Relaxed structures: Ti2NbAl3

Films of Ti2NbAl3 were cut with (10-10) or (11-20) faces. Each has the bulk's composition, and bare surfaces. The in-plane lattice was held at the bulk's, and all atoms relaxed.

The (10-10) surface of Ti2NbAl3 (P-3m1), 7.8 Å film, relaxed in PBEsol (VASP):
12
Lattice="4.5037 0 0 0 5.4828 0 0 0 19.5015" pbc="T T F"
Al 2.252 4.84 6.423
Ti 2.252 2.059 6.598
Al 0 3.666 7.744
Nb 0 0.962 7.866
Ti 2.252 5.389 9.011
Al 2.252 2.546 9.164
Al 0 4.765 10.338
Ti 0 1.921 10.49
Nb 2.252 0.866 11.636
Al 2.252 3.645 11.758
Ti 0 5.252 12.904
Al 0 2.47 13.078

The (10-10) surface of Ti2NbAl3 (P-3m1), 7.8 Å film, relaxed in r2SCAN (VASP):
12
Lattice="4.5302 0 0 0 5.5077 0 0 0 19.5015" pbc="T T F"
Al 2.265 4.902 6.409
Ti 2.265 2.114 6.554
Nb 0 0.964 7.844
Al 0 3.682 7.764
Ti 2.265 5.352 9.015
Al 2.265 2.495 9.142
Al 0 4.849 10.36
Ti 0 1.991 10.487
Nb 2.265 0.872 11.658
Al 2.265 3.662 11.738
Ti 0 5.229 12.947
Al 0 2.441 13.092
